Sn2Pb3Se3Te2 (R-3m)

Sn2Pb3Se3Te2 was built from Sn2Ge3Se3Te2 (R-3m; itself made from GeSe by substitution) by replacing Ge by Pb.

How was it computed?
The geometry is from r2SCAN (VASP, 500 eV cutoff) under symmetry constraints. Single-point runs followed with the hybrid HSE06 (VASP). Values from PBEsol (VASP) and the machine-learned potential PET-MAD-S 1.6 follow a separate relaxation.

Computing times, on virtual CPUs of a shared AMD EPYC server
Method | k-points | One run
r2SCAN (VASP) | 8×8×8 | 7.2 min on 16 CPUs
PBEsol (VASP) | 8×8×8 | 3.3 min on 8 CPUs
mBEEF (VASP) | 8×8×8 | 5.9 min on 8 CPUs
r2SCAN+rVV10 (VASP) | 8×8×8 | 21 min on 2 CPUs
HSE06 (VASP) | 8×8×8 | 5.4 h on 16 CPUs
PET-MAD-S 1.6 | n/a | under 1 s on 1 CPU
One run is the wall time to compute the 10-atom cell from scratch, at fixed geometry with those k-points, plus any analysis of its bands, orbitals and charges, which differs between methods. HSE06 (VASP) takes its exact exchange from every second k-point along each axis.

Spin-orbit coupling is left out of the properties listed below, though the crystal holds Pb and Te.

Where are the atoms?
data_Sn2Pb3Se3Te2
_symmetry_space_group_name_H-M 'R-3m'
_symmetry_Int_Tables_number 166
_cell_length_a 4.425
_cell_length_b 4.425
_cell_length_c 54.189
_cell_angle_alpha 90
_cell_angle_beta 90
_cell_angle_gamma 120
loop_
_atom_site_label
_atom_site_fract_x
_atom_site_fract_y
_atom_site_fract_z
Pb1 0 0 0.0936
Pb2 0 0 0.5
Se1 0 0 0.3946
Se2 0 0 0
Sn1 0 0 0.3027
Te1 0 0 0.2032

Sn has 6 Se at 3.05 Å.

What does the calculation predict?
Property | r2SCAN | HSE06 | PBEsol | PET-MAD-S 1.6
Band gap (eV) | 0.28 | 0.40 | 0.00 | n/a
Formation energy (eV/atom) | −0.488 | n/a | −0.423 | −0.502
Volume per atom (Å³) | 30.63 | n/a | 29.44 | 30.88
Bulk modulus (GPa) | n/a | n/a | n/a | 44

What is known of its stability?
At 0 K, PET-MAD-S 1.6 finds it unstable, with imaginary vibration at the zone centre (down to 35i cm⁻¹).